Relaxed structures: WTiO4

Biaxial strain was applied to WTiO4 in the (010) plane. Positive strain is tensile. Indices refer to the conventional cell of the ordered crystal (Cmmm). On the tetragonal axes of the simpler crystal in which Ti and W aren't told apart, (010) is of the type {110}. The atoms and the rest of the lattice relaxed, so that the only stress is the imposed one.

WTiO4 (Cmmm), +1% biaxial strain in the (010) plane, relaxed in PBEsol (VASP):
{"group": "Cmmm", "cell": {"a": 6.697, "b": 6.83, "c": 2.869}, "sites": [["O", "4g", 0.2052, 0, 0], ["O", "4j", 0, 0.2919, 0.5], ["Ti", "2d", 0, 0, 0.5], ["W", "2b", 0, 0.5, 0]]}

WTiO4 (Cmmm), +2% biaxial strain in the (010) plane, relaxed in PBEsol (VASP):
{"group": "Cmmm", "cell": {"a": 6.763, "b": 6.8, "c": 2.897}, "sites": [["O", "4g", 0.2056, 0, 0], ["O", "4j", 0, 0.2928, 0.5], ["Ti", "2d", 0, 0, 0.5], ["W", "2b", 0, 0.5, 0]]}

WTiO4 (Cmmm), +3% biaxial strain in the (010) plane, relaxed in PBEsol (VASP):
{"group": "Cmmm", "cell": {"a": 6.769, "b": 6.83, "c": 2.926}, "sites": [["O", "4h", 0.2062, 0.5, 0.5], ["O", "4i", 0, 0.206, 0], ["Ti", "2d", 0, 0, 0.5], ["W", "2b", 0, 0.5, 0]]}

WTiO4 (Cmmm), +3% biaxial strain in the (010) plane, other dimensions held, relaxed in PBEsol (VASP):
{"group": "Cmmm", "cell": {"a": 6.83, "b": 6.859, "c": 2.926}, "sites": [["O", "4g", 0.2057, 0, 0], ["O", "4j", 0, 0.2946, 0.5], ["Ti", "2d", 0, 0, 0.5], ["W", "2b", 0, 0.5, 0]]}
